Crystal record: Hf4ZrSc3Si4Ge4 (Cm)

Hf4ZrSc3Si4Ge4 was modelled from HfZrSiGe (Pmn21; itself made from ZrSi by substitution) by replacing 75% of the Zr by Sc in an ordered pattern.

The geometry is from PBEsol (VASP, 500 eV cutoff) under symmetry constraints. Values from the machine-learned potential SevenNet-l3i5 follow a separate relaxation.

Computing times, on virtual CPUs of a shared server
Method | k-points | One run
PBEsol (VASP) | 5×5×5 | 2.6 min on 8 CPUs
SevenNet-l3i5 | n/a | under 1 s on 1 CPU
One run is the wall time to compute the 16-atom cell from scratch, at fixed geometry with those k-points, plus any analysis of its bands, orbitals and charges, which differs between methods.

The density of states is a broadened average over interpolated bands, and can be 20% or more from the value at the Fermi level itself.

The crystal is monoclinic (Cm). Its primitive cell in POSCAR format:
Hf4ZrSc3Si4Ge4
1.0
-3.7481 -0.0058 -5.2781
3.7481 -0.0058 -5.2781
0 -7.0984 -0.0076
Si Ge Sc Zr Hf
4 4 3 1 4
Direct
0.6749 0.6749 0.2954
0.1762 0.1762 0.2938
0.6758 0.1749 0.7042
0.1749 0.6758 0.7042
0.5749 0.0724 0.2068
0.0724 0.5749 0.2068
0.573 0.573 0.7936
0.0721 0.0721 0.7949
0.3145 0.8136 0.0752
0.8136 0.3145 0.0752
0.8133 0.8133 0.9246
0.314 0.314 0.9242
0.938 0.938 0.4347
0.4366 0.4366 0.4352
0.4371 0.9387 0.5657
0.9387 0.4371 0.5657

Property | Method and value
Formation energy (eV/atom) | PBEsol gives −0.855, SevenNet-l3i5 gives −0.784
Volume per atom (Å³) | PBEsol gives 17.55, SevenNet-l3i5 gives 18.27
Bulk modulus (GPa) | SevenNet-l3i5 gives 118
Density of states within 0.4 eV of E_F (states/eV per atom) | PBEsol gives 0.43

It has no band gap in PBEsol, and the states at the Fermi level are mainly Hf d and Sc d.

At 0 K, SevenNet-l3i5 finds no imaginary vibration in a supercell of 64 atoms.